Relaxed structures: HfSnSi2O8

Biaxial strain was applied to HfSnSi2O8 in the (001) plane. Positive strain is tensile. The atoms and the rest of the lattice relaxed, so that the only stress is the imposed one.

HfSnSi2O8 (I-4m2), -0.5% biaxial strain in the (001) plane, relaxed in PBEsol (VASP):
{"group": "I-4m2", "cell": {"a": 6.508, "c": 6.034}, "sites": [["Hf", "2a", 0, 0, 0], ["O", "8i", 0, 0.1842, 0.3151], ["O", "8i", 0, 0.3131, 0.9304], ["Si", "2b", 0, 0, 0.5], ["Si", "2d", 0, 0.5, 0.75], ["Sn", "2c", 0, 0.5, 0.25]]}

HfSnSi2O8 (I-4m2), -1% biaxial strain in the (001) plane, relaxed in PBEsol (VASP):
{"group": "I-4m2", "cell": {"a": 6.476, "c": 6.054}, "sites": [["Hf", "2a", 0, 0, 0], ["O", "8i", 0, 0.1845, 0.3153], ["O", "8i", 0, 0.3128, 0.93], ["Si", "2b", 0, 0, 0.5], ["Si", "2d", 0, 0.5, 0.75], ["Sn", "2c", 0, 0.5, 0.25]]}

HfSnSi2O8 (I-4m2), -1.5% biaxial strain in the (001) plane, relaxed in PBEsol (VASP):
{"group": "I-4m2", "cell": {"a": 6.443, "c": 6.076}, "sites": [["Hf", "2a", 0, 0, 0], ["O", "8i", 0, 0.1848, 0.3155], ["O", "8i", 0, 0.3126, 0.9297], ["Si", "2b", 0, 0, 0.5], ["Si", "2d", 0, 0.5, 0.75], ["Sn", "2c", 0, 0.5, 0.25]]}

HfSnSi2O8 (I-4m2), -1.5% biaxial strain in the (001) plane, other dimensions held, relaxed in PBEsol (VASP):
{"group": "I-4m2", "cell": {"a": 6.443, "c": 6.014}, "sites": [["Hf", "2a", 0, 0, 0], ["O", "8i", 0, 0.1851, 0.3154], ["O", "8i", 0, 0.3125, 0.9302], ["Si", "2b", 0, 0, 0.5], ["Si", "2d", 0, 0.5, 0.75], ["Sn", "2c", 0, 0.5, 0.25]]}
